Relaxed structures: InGaSe2

In a sheet of InGaSe2, a fraction x of the Se atoms was replaced by Te. Every composition used one cell of 8 atoms with 4 of these sites, and the atoms and the in-plane lattice relaxed.

A sheet of InGaSe2, relaxed in PBEsol:
8
Lattice="0 6.688 0 -3.8632 0 0 0 0 18.1091" pbc="T T F"
Se 0 0 6.513
Se -1.932 3.344 6.513
In -1.932 1.114 7.867
In 0 4.458 7.867
Ga -1.932 1.115 10.474
Ga 0 4.459 10.474
Se 0 0 11.601
Se -1.932 3.344 11.601

A sheet of In2Ga2TeSe3, relaxed in PBEsol:
8
Lattice="0 6.8206 0 -3.9485 0 0 0 0 18.2246" pbc="T T F"
Se -1.974 3.411 6.566
Se 0 6.816 6.603
In -1.974 1.146 7.897
In 0 4.528 7.889
Ga -1.974 1.196 10.499
Ga 0 4.496 10.498
Se -1.974 3.412 11.605
Te 0 0.005 11.809

A sheet of InGaTeSe, relaxed in PBEsol:
8
Lattice="0 6.9261 0 -4.0199 0 0 0 0 18.3225" pbc="T T F"
Te -2.01 3.469 6.411
Se 0 6.919 6.734
In -2.01 1.15 7.976
In 0 4.611 7.974
Ga -2.01 1.221 10.577
Ga 0 4.557 10.58
Se -2.01 3.464 11.663
Te 0 0.006 11.852

A sheet of In2Ga2Te3Se, relaxed in PBEsol:
8
Lattice="0 7.0765 0 -4.0964 0 0 0 0 18.4204" pbc="T T F"
Te 0 0.005 6.512
Se -2.048 3.54 6.76
In -2.048 1.214 7.999
In 0 4.686 7.99
Ga -2.048 1.182 10.599
Ga 0 4.708 10.595
Te 0 7.073 11.849
Te -2.048 3.539 11.863

A sheet of InGaTe2, relaxed in PBEsol:
8
Lattice="0 7.2048 0 -4.1631 0 0 0 0 18.5183" pbc="T T F"
Te 0 0 6.625
Te -2.082 3.603 6.625
In -2.082 1.2 8.076
In 0 4.803 8.076
Ga -2.082 1.201 10.677
Ga 0 4.803 10.677
Te 0 0 11.906
Te -2.082 3.603 11.906
